Relaxed structures from a DFT study of Mg on W's site in WS2 (P63/mmc)

They can include metastable forms and reference structures, such as a clean host or a free molecule. Learned potentials proposed many of the starting structures, and made any amorphous part.

A periodic cell (MgS36W17, charge -2), relaxed in r2SCAN+rVV10:
54
Lattice="9.5115 0 0 4.7557 8.2372 0 0 0 12.4942" pbc="T T T"
S 7.953 6.421 1.537
S 11.086 6.406 1.546
S 1.667 0.854 1.552
S 4.75 0.916 1.552
S 7.845 0.867 1.555
S 3.171 3.666 1.568
S 6.361 3.662 1.572
S 9.501 3.766 1.555
S 4.763 6.431 1.574
W 3.196 1.822 3.116
W 6.292 1.816 3.118
Mg 9.514 1.837 3.124
W 4.761 4.582 3.118
W 7.928 4.644 3.118
W 11.099 4.611 3.118
W 6.404 7.286 3.116
W 9.507 7.318 3.117
W 12.635 7.283 3.117
S 1.669 0.852 4.682
S 4.749 0.914 4.683
S 7.843 0.863 4.683
S 3.171 3.665 4.667
S 6.361 3.661 4.663
S 9.502 3.767 4.684
S 4.764 6.431 4.66
S 7.952 6.422 4.697
S 11.087 6.406 4.689
S 3.169 1.83 7.807
S 6.341 1.828 7.807
S 9.51 1.83 7.807
S 4.755 4.576 7.809
S 7.926 4.575 7.807
S 11.094 4.575 7.806
S 6.34 7.322 7.808
S 9.511 7.323 7.809
S 12.68 7.323 7.806
W 1.59 0.919 9.37
W 4.76 0.922 9.37
W 7.93 0.919 9.369
W 3.173 3.664 9.37
W 6.346 3.664 9.37
W 9.516 3.666 9.369
W 4.76 6.412 9.369
W 7.93 6.41 9.37
W 11.103 6.409 9.369
S 3.168 1.828 10.933
S 6.341 1.827 10.933
S 9.51 1.83 10.931
S 4.755 4.575 10.93
S 7.926 4.575 10.93
S 11.095 4.575 10.931
S 6.34 7.322 10.932
S 9.512 7.321 10.93
S 12.68 7.323 10.932

A periodic cell (MgS36W17, charge -2, atomic moments summing to 1.6 μB), relaxed in r2SCAN+rVV10:
54
Lattice="9.5115 0 0 4.7557 8.2372 0 0 0 12.4942" pbc="T T T"
S 1.673 0.862 1.544
S 4.774 0.902 1.528
S 9.51 3.772 1.542
S 7.942 6.42 1.537
S 11.091 6.436 1.532
S 7.877 0.889 1.555
S 3.135 3.643 1.588
S 6.347 3.665 1.574
S 4.76 6.411 1.574
W 3.233 1.769 3.12
W 6.29 1.812 3.118
Mg 9.532 1.846 3.122
W 4.741 4.567 3.119
W 7.905 4.638 3.119
W 11.073 4.661 3.118
W 6.38 7.271 3.12
W 9.516 7.328 3.119
W 12.646 7.287 3.12
S 3.135 3.644 4.65
S 1.676 0.861 4.696
S 4.775 0.9 4.711
S 7.877 0.885 4.685
S 6.347 3.664 4.663
S 9.509 3.772 4.697
S 4.76 6.41 4.665
S 7.943 6.419 4.701
S 11.091 6.434 4.706
S 3.169 1.829 7.806
S 6.341 1.828 7.806
S 9.51 1.83 7.805
S 4.754 4.575 7.807
S 7.925 4.574 7.806
S 11.094 4.575 7.805
S 6.338 7.322 7.807
S 9.51 7.323 7.808
S 12.681 7.324 7.804
W 1.589 0.919 9.367
W 4.76 0.921 9.369
W 7.931 0.92 9.368
W 3.173 3.664 9.368
W 6.345 3.663 9.368
W 9.516 3.665 9.368
W 4.759 6.411 9.368
W 7.929 6.41 9.368
W 11.102 6.41 9.367
S 3.168 1.828 10.931
S 6.342 1.827 10.931
S 9.511 1.829 10.93
S 4.754 4.574 10.929
S 7.925 4.574 10.928
S 11.095 4.575 10.929
S 6.339 7.322 10.93
S 9.511 7.32 10.928
S 12.68 7.323 10.93

A periodic cell (MgS36W17, atomic moments summing to 1.6 μB), relaxed in r2SCAN+rVV10:
54
Lattice="9.5115 0 0 4.7557 8.2372 0 0 0 12.4942" pbc="T T T"
S 1.672 0.85 1.544
S 7.859 0.875 1.546
S 9.499 3.776 1.545
S 7.947 6.421 1.534
S 11.09 6.419 1.548
S 4.762 0.91 1.554
S 3.157 3.655 1.577
S 6.357 3.659 1.574
S 4.76 6.423 1.572
W 3.196 1.795 3.119
W 6.306 1.807 3.121
Mg 9.518 1.84 3.124
W 4.753 4.574 3.119
W 7.925 4.642 3.121
W 11.079 4.622 3.118
W 6.395 7.286 3.117
W 9.512 7.323 3.119
W 12.642 7.3 3.116
S 1.673 0.848 4.694
S 4.76 0.909 4.685
S 7.857 0.874 4.694
S 3.156 3.656 4.66
S 6.356 3.66 4.665
S 9.5 3.78 4.696
S 4.759 6.423 4.663
S 7.947 6.422 4.704
S 11.092 6.42 4.687
S 3.17 1.828 7.811
S 6.339 1.827 7.81
S 9.511 1.829 7.809
S 4.754 4.575 7.811
S 7.926 4.574 7.81
S 11.095 4.574 7.809
S 6.34 7.321 7.811
S 9.51 7.322 7.811
S 12.681 7.322 7.809
W 1.59 0.92 9.369
W 4.76 0.921 9.37
W 7.931 0.92 9.368
W 3.174 3.665 9.368
W 6.346 3.664 9.368
W 9.516 3.666 9.367
W 4.76 6.412 9.369
W 7.93 6.41 9.368
W 11.102 6.41 9.367
S 3.168 1.829 10.928
S 6.341 1.829 10.927
S 9.51 1.83 10.926
S 4.754 4.575 10.925
S 7.925 4.575 10.925
S 11.094 4.576 10.925
S 6.34 7.322 10.927
S 9.511 7.321 10.925
S 12.679 7.322 10.926

A periodic cell (MgS36W17, charge +2), relaxed in r2SCAN+rVV10:
54
Lattice="9.5115 0 0 4.7557 8.2372 0 0 0 12.4942" pbc="T T T"
S 1.695 0.843 1.541
S 9.506 3.799 1.548
S 7.963 6.425 1.516
S 11.103 6.433 1.544
S 4.789 0.911 1.552
S 7.894 0.889 1.552
S 3.138 3.637 1.596
S 6.362 3.658 1.583
S 4.769 6.413 1.571
W 3.221 1.759 3.124
W 6.32 1.806 3.138
Mg 9.542 1.85 3.117
W 4.756 4.571 3.124
W 7.906 4.679 3.129
W 11.063 4.659 3.125
W 6.413 7.251 3.116
W 9.528 7.334 3.124
W 12.656 7.309 3.108
S 1.689 0.847 4.696
S 4.779 0.91 4.703
S 7.894 0.897 4.69
S 3.133 3.647 4.652
S 6.361 3.666 4.674
S 9.507 3.8 4.704
S 4.764 6.419 4.665
S 7.956 6.435 4.731
S 11.11 6.442 4.697
S 3.184 1.835 7.818
S 6.352 1.833 7.818
S 9.524 1.836 7.815
S 4.767 4.58 7.817
S 7.939 4.582 7.815
S 11.106 4.58 7.815
S 6.352 7.326 7.817
S 9.521 7.329 7.819
S 12.696 7.33 7.815
W 1.603 0.927 9.37
W 4.774 0.928 9.373
W 7.945 0.928 9.37
W 3.187 3.672 9.37
W 6.36 3.672 9.368
W 9.528 3.674 9.369
W 4.773 6.42 9.371
W 7.941 6.417 9.37
W 11.115 6.418 9.367
S 3.178 1.836 10.926
S 6.356 1.838 10.925
S 9.522 1.838 10.925
S 4.766 4.583 10.922
S 7.935 4.583 10.923
S 11.108 4.585 10.922
S 6.353 7.33 10.924
S 9.523 7.326 10.921
S 12.69 7.33 10.922

A periodic cell (MgS36W17, charge -1, atomic moments summing to 0.8 μB), relaxed in r2SCAN+rVV10:
54
Lattice="9.5115 0 0 4.7557 8.2372 0 0 0 12.4942" pbc="T T T"
S 1.687 0.84 1.545
S 4.769 0.91 1.55
S 9.5 3.785 1.549
S 7.951 6.418 1.525
S 11.09 6.426 1.545
S 7.869 0.881 1.558
S 3.14 3.647 1.582
S 6.347 3.665 1.57
S 4.76 6.422 1.573
W 3.209 1.782 3.119
W 6.304 1.823 3.119
Mg 9.534 1.843 3.122
W 4.742 4.573 3.119
W 7.899 4.647 3.12
W 11.066 4.64 3.119
W 6.402 7.26 3.118
W 9.51 7.321 3.119
W 12.645 7.297 3.119
S 1.689 0.839 4.692
S 4.769 0.909 4.689
S 7.868 0.878 4.681
S 3.14 3.647 4.656
S 6.346 3.665 4.669
S 9.5 3.786 4.692
S 4.76 6.422 4.664
S 7.951 6.419 4.713
S 11.091 6.425 4.692
S 3.169 1.829 7.808
S 6.34 1.829 7.808
S 9.511 1.829 7.808
S 4.753 4.575 7.81
S 7.925 4.575 7.808
S 11.094 4.575 7.807
S 6.339 7.321 7.81
S 9.511 7.323 7.81
S 12.68 7.322 7.807
W 1.59 0.919 9.369
W 4.76 0.921 9.369
W 7.931 0.92 9.368
W 3.173 3.664 9.368
W 6.345 3.664 9.368
W 9.516 3.665 9.367
W 4.759 6.412 9.368
W 7.93 6.41 9.368
W 11.102 6.41 9.368
S 3.168 1.829 10.929
S 6.34 1.828 10.929
S 9.51 1.83 10.928
S 4.753 4.574 10.926
S 7.925 4.574 10.926
S 11.095 4.575 10.928
S 6.339 7.321 10.928
S 9.512 7.321 10.927
S 12.68 7.322 10.928

A periodic cell (MgS36W17, charge -1, atomic moments summing to 2.4 μB), relaxed in r2SCAN+rVV10:
54
Lattice="9.5115 0 0 4.7557 8.2372 0 0 0 12.4942" pbc="T T T"
S 1.661 0.864 1.538
S 4.766 0.907 1.542
S 7.871 0.883 1.542
S 9.505 3.761 1.537
S 7.943 6.42 1.544
S 11.091 6.425 1.542
S 3.154 3.654 1.579
S 6.352 3.662 1.576
S 4.76 6.416 1.576
W 3.211 1.792 3.119
W 6.298 1.806 3.12
Mg 9.52 1.839 3.121
W 4.747 4.57 3.119
W 7.928 4.63 3.119
W 11.083 4.631 3.119
W 6.385 7.296 3.119
W 9.516 7.327 3.119
W 12.64 7.297 3.119
S 1.663 0.862 4.702
S 4.766 0.905 4.697
S 7.87 0.882 4.697
S 3.154 3.654 4.66
S 6.352 3.662 4.662
S 9.505 3.761 4.702
S 4.759 6.416 4.663
S 7.943 6.419 4.695
S 11.092 6.425 4.696
S 3.169 1.829 7.808
S 6.34 1.828 7.808
S 9.511 1.83 7.807
S 4.754 4.575 7.808
S 7.925 4.575 7.808
S 11.095 4.575 7.807
S 6.339 7.322 7.808
S 9.51 7.322 7.81
S 12.681 7.323 7.807
W 1.589 0.92 9.368
W 4.76 0.921 9.369
W 7.931 0.92 9.368
W 3.174 3.665 9.368
W 6.345 3.664 9.367
W 9.516 3.665 9.368
W 4.76 6.411 9.368
W 7.929 6.41 9.368
W 11.102 6.41 9.367
S 3.168 1.829 10.929
S 6.341 1.829 10.928
S 9.51 1.83 10.928
S 4.754 4.575 10.927
S 7.925 4.574 10.927
S 11.095 4.575 10.927
S 6.34 7.322 10.928
S 9.51 7.32 10.926
S 12.68 7.322 10.928

A periodic cell (MgS36W17, charge +1, atomic moments summing to 0.8 μB), relaxed in r2SCAN+rVV10:
54
Lattice="9.5115 0 0 4.7557 8.2372 0 0 0 12.4942" pbc="T T T"
S 1.661 0.854 1.544
S 7.858 0.871 1.544
S 9.497 3.758 1.547
S 7.951 6.418 1.533
S 11.086 6.408 1.546
S 4.758 0.914 1.557
S 3.17 3.658 1.576
S 6.36 3.652 1.58
S 4.761 6.433 1.574
W 3.192 1.807 3.121
W 6.3 1.8 3.13
Mg 9.512 1.832 3.123
W 4.763 4.584 3.119
W 7.94 4.643 3.123
W 11.082 4.612 3.119
W 6.413 7.299 3.114
W 9.514 7.324 3.119
W 12.624 7.302 3.107
S 1.659 0.853 4.693
S 4.751 0.911 4.687
S 7.854 0.874 4.695
S 3.166 3.666 4.663
S 6.36 3.658 4.666
S 9.498 3.762 4.696
S 4.756 6.436 4.656
S 7.948 6.423 4.705
S 11.092 6.414 4.687
S 3.172 1.828 7.812
S 6.339 1.827 7.812
S 9.511 1.828 7.81
S 4.755 4.574 7.812
S 7.927 4.575 7.81
S 11.094 4.573 7.809
S 6.34 7.32 7.811
S 9.509 7.322 7.813
S 12.683 7.322 7.81
W 1.589 0.919 9.368
W 4.76 0.92 9.371
W 7.931 0.92 9.368
W 3.174 3.665 9.368
W 6.347 3.664 9.367
W 9.515 3.666 9.367
W 4.76 6.413 9.369
W 7.929 6.41 9.368
W 11.102 6.41 9.365
S 3.166 1.83 10.927
S 6.342 1.831 10.926
S 9.51 1.831 10.925
S 4.754 4.577 10.924
S 7.924 4.577 10.924
S 11.095 4.578 10.923
S 6.34 7.324 10.925
S 9.511 7.319 10.924
S 12.678 7.323 10.924

A periodic cell (MgS36W17, charge -4), relaxed in r2SCAN+rVV10:
54
Lattice="9.5115 0 0 4.7557 8.2372 0 0 0 12.4942" pbc="T T T"
S 1.646 0.875 1.539
S 4.762 0.905 1.514
S 7.865 0.88 1.529
S 9.509 3.743 1.533
S 7.937 6.416 1.542
S 11.091 6.422 1.522
S 3.157 3.653 1.563
S 6.345 3.662 1.556
S 4.761 6.411 1.565
W 3.227 1.795 3.111
W 6.277 1.814 3.105
Mg 9.509 1.826 3.109
W 4.751 4.571 3.108
W 7.921 4.62 3.104
W 11.093 4.636 3.106
W 6.376 7.29 3.113
W 9.516 7.326 3.11
W 12.639 7.273 3.112
S 1.65 0.873 4.684
S 4.766 0.905 4.703
S 7.87 0.879 4.685
S 3.157 3.654 4.654
S 6.349 3.663 4.652
S 9.508 3.732 4.677
S 4.758 6.406 4.662
S 7.938 6.412 4.677
S 11.091 6.417 4.698
S 3.172 1.829 7.791
S 6.342 1.824 7.784
S 9.513 1.833 7.789
S 4.76 4.578 7.783
S 7.923 4.573 7.793
S 11.097 4.576 7.791
S 6.335 7.319 7.793
S 9.513 7.322 7.788
S 12.68 7.328 7.783
W 1.59 0.917 9.355
W 4.763 0.914 9.357
W 7.93 0.919 9.356
W 3.18 3.667 9.356
W 6.339 3.65 9.355
W 9.515 3.665 9.359
W 4.749 6.409 9.357
W 7.929 6.412 9.357
W 11.1 6.413 9.356
S 3.171 1.83 10.924
S 6.344 1.823 10.932
S 9.515 1.83 10.924
S 4.762 4.577 10.929
S 7.92 4.573 10.919
S 11.097 4.578 10.921
S 6.336 7.321 10.921
S 9.514 7.322 10.926
S 12.68 7.326 10.926

A periodic cell (MgS36W17, charge -3, atomic moments summing to 0.8 μB), relaxed in r2SCAN+rVV10:
54
Lattice="9.5115 0 0 4.7557 8.2372 0 0 0 12.4942" pbc="T T T"
S 1.657 0.866 1.549
S 4.756 0.912 1.537
S 9.505 3.754 1.549
S 7.948 6.42 1.544
S 11.088 6.414 1.539
S 7.857 0.877 1.55
S 3.166 3.661 1.572
S 6.356 3.664 1.572
S 4.763 6.424 1.578
W 3.213 1.811 3.119
W 6.282 1.815 3.118
Mg 9.516 1.837 3.122
W 4.756 4.578 3.119
W 7.925 4.636 3.118
W 11.098 4.624 3.118
W 6.395 7.289 3.12
W 9.511 7.322 3.119
W 12.634 7.279 3.12
S 1.661 0.864 4.69
S 4.757 0.91 4.7
S 7.857 0.873 4.689
S 3.166 3.662 4.665
S 6.357 3.664 4.661
S 9.505 3.752 4.69
S 4.763 6.422 4.663
S 7.948 6.42 4.693
S 11.089 6.412 4.699
S 3.169 1.829 7.804
S 6.341 1.827 7.802
S 9.511 1.831 7.804
S 4.755 4.577 7.804
S 7.926 4.575 7.805
S 11.094 4.575 7.803
S 6.338 7.321 7.805
S 9.511 7.323 7.805
S 12.68 7.325 7.801
W 1.59 0.919 9.367
W 4.76 0.921 9.369
W 7.93 0.919 9.368
W 3.175 3.664 9.368
W 6.345 3.661 9.368
W 9.516 3.666 9.369
W 4.757 6.412 9.369
W 7.929 6.411 9.368
W 11.103 6.41 9.368
S 3.168 1.828 10.934
S 6.342 1.826 10.936
S 9.511 1.829 10.932
S 4.756 4.575 10.933
S 7.924 4.574 10.931
S 11.096 4.575 10.932
S 6.339 7.323 10.932
S 9.512 7.321 10.932
S 12.68 7.324 10.934

A periodic cell (MgS76W37, atomic moments summing to 1.6 μB), relaxed in r2SCAN+rVV10:
114
Lattice="-11.0967 -8.2372 0 -12.6819 5.4914 0 -6.341 0 -12.4942" pbc="T T T"
S -15.753 -7.377 -10.941
S -23.749 -4.582 -10.938
S -20.573 -4.593 -10.912
S -14.297 -4.594 -10.913
S -17.439 -4.453 -10.937
S -25.31 -1.854 -10.941
S -9.56 -1.867 -10.941
S -22.173 -1.835 -10.936
S -19.03 -1.766 -10.941
S -15.85 -1.772 -10.942
S -12.703 -1.849 -10.939
S -23.794 0.9 -10.936
S -20.614 0.936 -10.937
S -17.445 0.947 -10.939
S -14.267 0.918 -10.939
S -11.148 0.891 -10.941
S -8.027 0.856 -10.936
S -15.808 3.633 -10.94
S -19.025 3.697 -10.914
W -14.199 -6.458 -9.372
Mg -17.438 -6.405 -9.369
W -25.328 -3.678 -9.372
W -22.167 -3.667 -9.372
W -12.699 -3.676 -9.373
W -19.007 -3.568 -9.371
W -15.862 -3.572 -9.372
W -8.007 -0.951 -9.373
W -23.755 -0.925 -9.372
W -20.612 -0.887 -9.372
W -17.44 -0.872 -9.372
W -14.264 -0.902 -9.372
W -11.13 -0.936 -9.373
W -22.214 1.814 -9.373
W -15.844 1.825 -9.372
W -12.693 1.83 -9.373
W -9.578 1.775 -9.372
W -19.028 1.856 -9.372
W -17.362 4.548 -9.372
S -15.752 -7.378 -7.803
S -20.573 -4.593 -7.832
S -14.296 -4.594 -7.832
S -11.112 -4.591 -7.81
S -17.439 -4.452 -7.806
S -25.31 -1.854 -7.804
S -9.56 -1.867 -7.804
S -22.173 -1.834 -7.808
S -19.03 -1.765 -7.803
S -15.849 -1.772 -7.802
S -12.703 -1.849 -7.806
S -20.614 0.936 -7.809
S -17.445 0.947 -7.805
S -14.267 0.918 -7.806
S -11.148 0.891 -7.804
S -8.029 0.855 -7.808
S -15.807 3.633 -7.804
S -19.025 3.697 -7.831
S -12.652 3.655 -7.806
S -17.437 -6.406 -4.689
S -14.265 -6.407 -4.685
S -11.096 -6.406 -4.682
S -22.192 -3.66 -4.684
S -19.022 -3.66 -4.686
S -15.851 -3.661 -4.686
S -12.681 -3.662 -4.684
S -9.512 -3.661 -4.684
S -20.608 -0.915 -4.685
S -17.436 -0.916 -4.685
S -14.266 -0.915 -4.684
S -11.096 -0.914 -4.684
S -7.926 -0.915 -4.686
S -4.755 -0.915 -4.686
S -19.022 1.832 -4.685
S -15.852 1.831 -4.685
S -12.681 1.832 -4.684
S -9.512 1.831 -4.686
S -14.267 4.578 -4.684
W -12.682 -7.321 -3.122
W -20.608 -4.575 -3.124
W -17.437 -4.576 -3.126
W -14.266 -4.576 -3.124
W -11.096 -4.576 -3.122
W -7.926 -4.576 -3.125
W -22.193 -1.829 -3.122
W -19.023 -1.83 -3.125
W -15.851 -1.831 -3.124
W -12.681 -1.83 -3.124
W -9.51 -1.83 -3.124
W -6.34 -1.83 -3.124
W -17.437 0.916 -3.125
W -14.267 0.916 -3.124
W -11.096 0.917 -3.123
W -7.925 0.916 -3.127
W -4.755 0.916 -3.127
W -15.852 3.662 -3.124
W -12.681 3.663 -3.124
S -14.268 -6.407 -1.562
S -11.096 -6.406 -1.56
S -22.192 -3.66 -1.562
S -19.022 -3.66 -1.564
S -15.851 -3.662 -1.563
S -12.682 -3.66 -1.562
S -9.51 -3.66 -1.563
S -6.341 -3.661 -1.564
S -20.607 -0.914 -1.563
S -17.437 -0.915 -1.564
S -14.267 -0.915 -1.563
S -11.096 -0.915 -1.563
S -7.926 -0.914 -1.565
S -4.755 -0.914 -1.564
S -15.852 1.831 -1.564
S -12.682 1.833 -1.563
S -9.51 1.831 -1.565
S -6.34 1.831 -1.566
S -14.267 4.576 -1.562

A periodic cell (MgS76W37, charge -2), relaxed in r2SCAN+rVV10:
114
Lattice="-11.0967 -8.2372 0 -12.6819 5.4914 0 -6.341 0 -12.4942" pbc="T T T"
S -15.751 -7.374 -10.931
S -23.745 -4.582 -10.938
S -20.573 -4.589 -10.917
S -14.288 -4.591 -10.92
S -17.435 -4.45 -10.928
S -9.558 -1.862 -10.941
S -25.311 -1.849 -10.937
S -22.169 -1.833 -10.935
S -19.027 -1.766 -10.939
S -15.848 -1.776 -10.94
S -12.704 -1.846 -10.938
S -23.792 0.902 -10.935
S -20.613 0.94 -10.936
S -17.441 0.95 -10.937
S -14.264 0.919 -10.941
S -11.141 0.894 -10.938
S -8.026 0.855 -10.926
S -15.806 3.639 -10.937
S -19.02 3.695 -10.919
Mg -17.432 -6.4 -9.37
W -14.204 -6.439 -9.373
W -25.323 -3.676 -9.374
W -22.163 -3.668 -9.373
W -12.698 -3.674 -9.373
W -19.013 -3.579 -9.373
W -15.849 -3.584 -9.373
W -7.992 -0.952 -9.373
W -23.752 -0.926 -9.374
W -20.607 -0.883 -9.374
W -17.436 -0.87 -9.373
W -14.267 -0.898 -9.374
W -11.13 -0.937 -9.373
W -22.217 1.822 -9.374
W -15.835 1.829 -9.374
W -12.69 1.828 -9.374
W -9.567 1.79 -9.373
W -19.025 1.86 -9.374
W -17.373 4.549 -9.374
S -15.749 -7.375 -7.816
S -20.573 -4.588 -7.829
S -14.288 -4.59 -7.827
S -11.109 -4.59 -7.812
S -17.434 -4.449 -7.817
S -9.557 -1.862 -7.806
S -25.31 -1.848 -7.81
S -22.169 -1.833 -7.812
S -19.027 -1.766 -7.808
S -15.848 -1.776 -7.806
S -12.704 -1.846 -7.808
S -20.613 0.941 -7.812
S -14.264 0.919 -7.807
S -11.141 0.894 -7.809
S -8.027 0.854 -7.819
S -17.44 0.95 -7.81
S -15.806 3.639 -7.811
S -19.019 3.695 -7.829
S -12.648 3.655 -7.809
S -17.437 -6.406 -4.693
S -14.265 -6.407 -4.689
S -11.096 -6.406 -4.682
S -22.192 -3.659 -4.686
S -19.023 -3.66 -4.69
S -15.851 -3.661 -4.69
S -12.681 -3.662 -4.685
S -9.512 -3.662 -4.684
S -20.609 -0.915 -4.685
S -17.437 -0.916 -4.689
S -14.266 -0.915 -4.687
S -11.096 -0.915 -4.687
S -7.926 -0.915 -4.69
S -4.755 -0.915 -4.69
S -19.023 1.832 -4.688
S -15.852 1.831 -4.687
S -12.681 1.832 -4.686
S -9.512 1.831 -4.69
S -14.267 4.578 -4.686
W -12.682 -7.321 -3.122
W -20.608 -4.575 -3.126
W -17.437 -4.575 -3.129
W -14.267 -4.577 -3.125
W -11.096 -4.576 -3.12
W -7.926 -4.576 -3.124
W -22.193 -1.83 -3.121
W -19.023 -1.83 -3.125
W -15.852 -1.831 -3.126
W -12.681 -1.831 -3.124
W -9.51 -1.83 -3.125
W -6.34 -1.829 -3.126
W -17.437 0.916 -3.127
W -14.267 0.916 -3.125
W -11.096 0.916 -3.125
W -7.926 0.916 -3.13
W -4.755 0.916 -3.129
W -15.852 3.662 -3.126
W -12.681 3.663 -3.124
S -14.268 -6.407 -1.562
S -11.096 -6.406 -1.557
S -22.192 -3.661 -1.56
S -19.022 -3.661 -1.564
S -15.852 -3.662 -1.564
S -12.682 -3.66 -1.56
S -9.51 -3.66 -1.56
S -6.34 -3.66 -1.564
S -20.606 -0.915 -1.56
S -17.437 -0.915 -1.565
S -14.267 -0.915 -1.564
S -11.095 -0.915 -1.563
S -7.925 -0.913 -1.566
S -4.755 -0.913 -1.565
S -15.852 1.831 -1.565
S -12.681 1.833 -1.563
S -9.509 1.831 -1.566
S -6.34 1.831 -1.568
S -14.267 4.577 -1.561

A periodic cell (MgS76W37, atomic moments summing to 1.7 μB), relaxed in r2SCAN+rVV10:
114
Lattice="-11.0967 -8.2372 0 -12.6819 5.4914 0 -6.341 0 -12.4942" pbc="T T T"
S -15.753 -7.377 -10.941
S -23.749 -4.582 -10.938
S -20.573 -4.593 -10.912
S -14.297 -4.594 -10.913
S -17.439 -4.453 -10.937
S -25.31 -1.854 -10.941
S -9.56 -1.867 -10.941
S -22.173 -1.835 -10.936
S -19.03 -1.766 -10.941
S -15.85 -1.772 -10.942
S -12.703 -1.849 -10.939
S -23.794 0.9 -10.936
S -20.614 0.936 -10.937
S -17.445 0.947 -10.939
S -14.267 0.918 -10.939
S -11.148 0.891 -10.941
S -8.027 0.856 -10.936
S -15.808 3.633 -10.94
S -19.025 3.697 -10.914
W -14.199 -6.458 -9.372
Mg -17.438 -6.405 -9.369
W -25.328 -3.678 -9.372
W -22.167 -3.667 -9.372
W -12.699 -3.676 -9.373
W -19.007 -3.568 -9.371
W -15.862 -3.572 -9.372
W -8.007 -0.951 -9.373
W -23.755 -0.925 -9.372
W -20.612 -0.887 -9.372
W -17.44 -0.872 -9.372
W -14.264 -0.902 -9.372
W -11.13 -0.936 -9.373
W -22.214 1.814 -9.373
W -15.844 1.825 -9.372
W -12.693 1.83 -9.373
W -9.578 1.775 -9.372
W -19.028 1.856 -9.372
W -17.362 4.548 -9.372
S -15.752 -7.378 -7.803
S -20.573 -4.593 -7.832
S -14.296 -4.594 -7.832
S -11.112 -4.591 -7.81
S -17.439 -4.452 -7.806
S -25.31 -1.854 -7.804
S -9.56 -1.867 -7.804
S -22.173 -1.834 -7.808
S -19.03 -1.765 -7.803
S -15.849 -1.772 -7.802
S -12.703 -1.849 -7.806
S -20.614 0.936 -7.809
S -17.445 0.947 -7.805
S -14.267 0.918 -7.806
S -11.148 0.891 -7.804
S -8.029 0.855 -7.808
S -15.807 3.633 -7.804
S -19.025 3.697 -7.831
S -12.652 3.655 -7.806
S -17.437 -6.406 -4.689
S -14.265 -6.407 -4.685
S -11.096 -6.406 -4.682
S -22.192 -3.66 -4.684
S -19.022 -3.66 -4.686
S -15.851 -3.661 -4.686
S -12.681 -3.662 -4.684
S -9.512 -3.661 -4.684
S -20.608 -0.915 -4.685
S -17.436 -0.916 -4.685
S -14.266 -0.915 -4.684
S -11.096 -0.914 -4.684
S -7.926 -0.915 -4.686
S -4.755 -0.915 -4.686
S -19.022 1.832 -4.685
S -15.852 1.831 -4.685
S -12.681 1.832 -4.684
S -9.512 1.831 -4.686
S -14.267 4.578 -4.684
W -12.682 -7.321 -3.122
W -20.608 -4.575 -3.124
W -17.437 -4.576 -3.126
W -14.266 -4.576 -3.124
W -11.096 -4.576 -3.122
W -7.926 -4.576 -3.125
W -22.193 -1.829 -3.122
W -19.023 -1.83 -3.125
W -15.851 -1.831 -3.124
W -12.681 -1.83 -3.124
W -9.51 -1.83 -3.124
W -6.34 -1.83 -3.124
W -17.437 0.916 -3.125
W -14.267 0.916 -3.124
W -11.096 0.917 -3.123
W -7.925 0.916 -3.127
W -4.755 0.916 -3.127
W -15.852 3.662 -3.124
W -12.681 3.663 -3.124
S -14.268 -6.407 -1.562
S -11.096 -6.406 -1.56
S -22.192 -3.66 -1.562
S -19.022 -3.66 -1.564
S -15.851 -3.662 -1.563
S -12.682 -3.66 -1.562
S -9.51 -3.66 -1.563
S -6.341 -3.661 -1.564
S -20.607 -0.914 -1.563
S -17.437 -0.915 -1.564
S -14.267 -0.915 -1.563
S -11.096 -0.915 -1.563
S -7.926 -0.914 -1.565
S -4.755 -0.914 -1.564
S -15.852 1.831 -1.564
S -12.682 1.833 -1.563
S -9.51 1.831 -1.565
S -6.34 1.831 -1.566
S -14.267 4.576 -1.562
